Orthorhombic Ca2LaNaSe4 from first principles

This crystal was derived from Ca2LaAgSe4 (P2/m) by rearranging the Ca and Ag atoms into a pattern of space group Cmmm, then replacing Ag by Na.

Structure relaxed by HSE06 in the program VASP. Also run on that structure: r2SCAN+D3(BJ) (GPAW). Relaxed separately: r2SCAN (VASP) and the machine-learned potential PET-OMAD-S.

Computing times, on virtual CPUs of a shared Intel Xeon server
Method | k-points | One run
HSE06 (VASP) | 2×2×4 | not given
r2SCAN (VASP) | 4×4×6 | not given
r2SCAN+D3(BJ) (GPAW) | 4×4×6 | 42 min on 2 CPUs
HSE12s (VASP) | 2×2×3 | not given
PET-OMAD-S | n/a | under 1 s on 1 CPU
One run is the wall time to compute the 8-atom cell from scratch, at fixed geometry with those k-points, plus any analysis of its bands, orbitals and charges, which differs between methods. Semilocal runs correct the energies, forces and stresses of HSE06 (VASP) for a coarse k-mesh, and a single run's time leaves them out.

The HSE06 k-mesh is coarse, which can put its gap about 0.05 eV off.

Property | Method and value
Band gap (eV) | HSE06 gives 2.88, r2SCAN gives 2.43, r2SCAN+D3(BJ) gives 2.45
Formation energy (eV/atom) | HSE06 gives −2.080, r2SCAN gives −2.168, PET-OMAD-S gives −1.825
Volume per atom (Å³) | HSE06 gives 27.32, r2SCAN gives 27.29, PET-OMAD-S gives 26.48
Bulk modulus (GPa) | PET-OMAD-S gives 42
Harmonic-mean electron mass (m_e) | HSE06 gives 0.442
Harmonic-mean hole mass (m_e) | HSE06 gives 0.55, r2SCAN gives 0.60

In HSE06 the gap is indirect; the valence edge is mainly Se p; the conduction edge is mainly La d and Ca d. mTASK in the program VASP has no result, as it failed a test of convergence.

At 0 K, PET-OMAD-S finds no imaginary vibration in a supercell of 16 atoms.

The crystal is orthorhombic (Cmmm). Its primitive cell in POSCAR format:
Ca2LaNaSe4
1.0
2.6397 0 -6.8728
-7.3605 0 -0.1612
0 4.284 0
Na Ca Se La
1 2 4 1
Direct
0.5 0 0.5
0.5 0.5 0
0 0 0
0.2457 0.7457 0
0.7543 0.2543 0
0.7516 0.7484 0.5
0.2484 0.2516 0.5
0 0.5 0.5

Na has 6 Se at 3.03 to 3.04 Å; Ca has 6 Se at 3.01 Å; La has 6 Se at 2.99 Å.